Orthorhombic Hf2NbMoSi4 from first principles

This crystal was derived from Hf2TiMoSi4 (Pmm2; itself made from TiSi by substitution) by replacing Ti by Nb.

How was it computed?
We optimised the atoms and lattice with plane-wave PBE in VASP, keeping the symmetry. For comparison we relaxed it with the machine-learned potential PET-OMAD-S.

Computing times, on virtual CPUs of a shared server
Method | k-points | One run
PBE (VASP) | 10×5×8 | 2.7 min on 4 CPUs
TPSS (VASP) | 10×5×8 | 25 min on 2 CPUs
PET-OMAD-S | n/a | under 1 s on 1 CPU
One run is the wall time to compute the 8-atom cell from scratch, at fixed geometry with those k-points, plus any analysis of its bands, orbitals and charges, which differs between methods.

A machine-learned potential finds that this structure, once disturbed, distorts and gains at least 243 meV per atom. The density of states is a broadened average over interpolated bands, and can be 20% or more from the value at the Fermi level itself.

Where are the atoms?
data_Hf2NbMoSi4
_symmetry_space_group_name_H-M 'Pmmm'
_symmetry_Int_Tables_number 47
_cell_length_a 3.653
_cell_length_b 4.723
_cell_length_c 7.598
_cell_angle_alpha 90
_cell_angle_beta 90
_cell_angle_gamma 90
loop_
_atom_site_label
_atom_site_fract_x
_atom_site_fract_y
_atom_site_fract_z
Si1 0 0 0.2419
Si2 0.5 0.5 0.2392
Nb1 0.5 0 0
Mo1 0 0.5 0
Hf1 0 0.5 0.5
Hf2 0.5 0 0.5

What does the calculation predict?
Property | PBE | PET-OMAD-S
Formation energy (eV/atom) | −0.282 | −0.362
Volume per atom (Å³) | 16.39 | 15.91
Density of states at E_F (states/eV per atom) | 0.64 | n/a

It has no band gap in PBE.

What is known of its stability?
At 0 K, PET-OMAD-S finds it unstable against strain.